Relaxed structures: Sb2SSe2

In Sb2SSe2, every Sb atom was replaced by Al or Ga. Each began in the structure of Sb2SSe2, and the atoms and the lattice relaxed within its symmetry.

Sb2SSe2 (P-3m1), relaxed in rev-vdW-DF2 (VASP):
{"group": "P-3m1", "cell": {"a": 3.997, "c": 9.64}, "sites": [["S", "1a", 0, 0, 0], ["Sb", "2d", "1/3", "2/3", 0.183], ["Se", "2d", "1/3", "2/3", 0.6517]]}

Sb2SSe2 (P-3m1), relaxed in r2SCAN+rVV10 (VASP):
{"group": "P-3m1", "cell": {"a": 3.979, "c": 9.692}, "sites": [["S", "1a", 0, 0, 0], ["Sb", "2d", "1/3", "2/3", 0.8184], ["Se", "2d", "1/3", "2/3", 0.3435]]}

Sb2SSe2 (P-3m1), relaxed in LDA (SIESTA):
{"group": "P-3m1", "cell": {"a": 3.971, "c": 9.373}, "sites": [["S", "1a", 0, 0, 0], ["Sb", "2d", "1/3", "2/3", 0.8151], ["Se", "2d", "1/3", "2/3", 0.355]]}

Al2SSe2 (P-3m1), unstable to distortion according to a learned potential, relaxed in rev-vdW-DF2 (VASP):
{"group": "P-3m1", "cell": {"a": 3.62, "c": 9.189}, "sites": [["Al", "2d", "1/3", "2/3", 0.8185], ["S", "1a", 0, 0, 0], ["Se", "2d", "1/3", "2/3", 0.3183]]}

Al2SSe2 (P-3m1), unstable to distortion according to a learned potential, relaxed in r2SCAN+rVV10 (VASP):
{"group": "P-3m1", "cell": {"a": 3.604, "c": 9.209}, "sites": [["Al", "2d", "1/3", "2/3", 0.1808], ["S", "1a", 0, 0, 0], ["Se", "2d", "1/3", "2/3", 0.6851]]}

Ga2SSe2 (P-3m1), unstable to distortion according to a learned potential, relaxed in rev-vdW-DF2 (VASP):
{"group": "P-3m1", "cell": {"a": 3.676, "c": 9.144}, "sites": [["Ga", "2d", "1/3", "2/3", 0.1832], ["S", "1a", 0, 0, 0], ["Se", "2d", "1/3", "2/3", 0.6762]]}

Ga2SSe2 (P-3m1), unstable to distortion according to a learned potential, relaxed in r2SCAN+rVV10 (VASP):
{"group": "P-3m1", "cell": {"a": 3.65, "c": 9.186}, "sites": [["Ga", "2d", "1/3", "2/3", 0.8175], ["S", "1a", 0, 0, 0], ["Se", "2d", "1/3", "2/3", 0.3189]]}

Ga2SSe2 (P-3m1), unstable to distortion according to a learned potential, relaxed in LDA (SIESTA):
{"group": "P-3m1", "cell": {"a": 3.639, "c": 8.861}, "sites": [["Ga", "2d", "1/3", "2/3", 0.1848], ["S", "1a", 0, 0, 0], ["Se", "2d", "1/3", "2/3", 0.6697]]}

Ga2SSe2 (P-3m1), held on the lattice of Sb2SSe2, relaxed in rev-vdW-DF2 (VASP):
{"group": "P-3m1", "cell": {"a": 3.996, "c": 9.637}, "sites": [["Ga", "2d", "1/3", "2/3", 0.8263], ["S", "1a", 0, 0, 0], ["Se", "2d", "1/3", "2/3", 0.2942]]}

Ga2SSe2 (P-3m1), held on the lattice of Sb2SSe2, relaxed in r2SCAN+rVV10 (VASP):
{"group": "P-3m1", "cell": {"a": 3.977, "c": 9.698}, "sites": [["Ga", "2d", "1/3", "2/3", 0.8281], ["S", "1a", 0, 0, 0], ["Se", "2d", "1/3", "2/3", 0.2883]]}
